Relaxed structures: MoFePt14

One point defect at a time was put into MoFePt14: Mo-on-Pt antisite (site 3 of 5); Pt vacancy (site 4 of 5). The perfect cell has 32 atoms. Its lattice was held, and the atoms relaxed.

MoFePt14 (P4/mmm), spin-polarized, relaxed in r2SCAN:
{"group": "P4/mmm", "cell": {"a": 5.555, "c": 7.845}, "sites": [["Fe", "1c", 0.5, 0.5, 0], ["Mo", "1a", 0, 0, 0], ["Pt", "1b", 0, 0, 0.5], ["Pt", "1d", 0.5, 0.5, 0.5], ["Pt", "2e", 0, 0.5, 0.5], ["Pt", "2f", 0, 0.5, 0], ["Pt", "8r", 0.2496, 0.2496, 0.2414]]}

MoFePt14 (P4/mmm), spin-polarized, relaxed in PBEsol:
{"group": "P4/mmm", "cell": {"a": 5.528, "c": 7.771}, "sites": [["Fe", "1c", 0.5, 0.5, 0], ["Mo", "1a", 0, 0, 0], ["Pt", "1b", 0, 0, 0.5], ["Pt", "1d", 0.5, 0.5, 0.5], ["Pt", "2e", 0, 0.5, 0.5], ["Pt", "2f", 0, 0.5, 0], ["Pt", "8r", 0.2498, 0.2498, 0.2419]]}

A neutral Mo-on-Pt antisite (site 3 of 5) in MoFePt14 (P4/mmm), 32-atom cell, spin-polarized, relaxed in r2SCAN:
{"group": "Fmmm", "cell": {"a": 11.11, "b": 11.11, "c": 15.689}, "sites": [["Fe", "8c", 0, 0.25, 0.25], ["Mo", "4a", 0, 0, 0], ["Mo", "8d", 0.25, 0, 0.25], ["Pt", "4b", 0, 0, 0.5], ["Pt", "8e", 0.25, 0.25, 0], ["Pt", "8f", 0.25, 0.25, 0.25], ["Pt", "8g", 0.2428, 0, 0], ["Pt", "8h", 0, 0.2442, 0], ["Pt", "8i", 0, 0, 0.2518], ["Pt", "32p", 0.1236, 0.1237, 0.1288], ["Pt", "32p", 0.1256, 0.1248, 0.3724]]}

A neutral Mo-on-Pt antisite (site 3 of 5) in MoFePt14 (P4/mmm), 32-atom cell, spin-polarized, relaxed in PBEsol:
{"group": "Fmmm", "cell": {"a": 11.057, "b": 11.057, "c": 15.542}, "sites": [["Fe", "8c", 0, 0.25, 0.25], ["Mo", "4a", 0, 0, 0], ["Mo", "8d", 0.25, 0, 0.25], ["Pt", "4b", 0, 0, 0.5], ["Pt", "8e", 0.25, 0.25, 0], ["Pt", "8f", 0.25, 0.25, 0.25], ["Pt", "8g", 0.2439, 0, 0], ["Pt", "8h", 0, 0.2451, 0], ["Pt", "8i", 0, 0, 0.2516], ["Pt", "32p", 0.1236, 0.1238, 0.1284], ["Pt", "32p", 0.1254, 0.1249, 0.3724]]}

A neutral Pt vacancy (site 4 of 5) in MoFePt14 (P4/mmm), 32-atom cell, spin-polarized, relaxed in r2SCAN:
{"group": "Fmmm", "cell": {"a": 11.11, "b": 11.11, "c": 15.689}, "sites": [["Fe", "8h", 0, 0.2441, 0], ["Mo", "8g", 0.2473, 0, 0], ["Pt", "4b", 0, 0, 0.5], ["Pt", "8c", 0, 0.25, 0.25], ["Pt", "8d", 0.25, 0, 0.25], ["Pt", "8e", 0.25, 0.25, 0], ["Pt", "8f", 0.25, 0.25, 0.25], ["Pt", "8i", 0, 0, 0.2491], ["Pt", "32p", 0.1212, 0.1212, 0.1166], ["Pt", "32p", 0.1263, 0.126, 0.379]]}

A neutral Pt vacancy (site 4 of 5) in MoFePt14 (P4/mmm), 32-atom cell, spin-polarized, relaxed in PBEsol:
{"group": "Fmmm", "cell": {"a": 11.057, "b": 11.057, "c": 15.542}, "sites": [["Fe", "8h", 0, 0.2455, 0], ["Mo", "8g", 0.2477, 0, 0], ["Pt", "4b", 0, 0, 0.5], ["Pt", "8c", 0, 0.25, 0.25], ["Pt", "8d", 0.25, 0, 0.25], ["Pt", "8e", 0.25, 0.25, 0], ["Pt", "8f", 0.25, 0.25, 0.25], ["Pt", "8i", 0, 0, 0.249], ["Pt", "32p", 0.1212, 0.1214, 0.1169], ["Pt", "32p", 0.1261, 0.126, 0.3787]]}
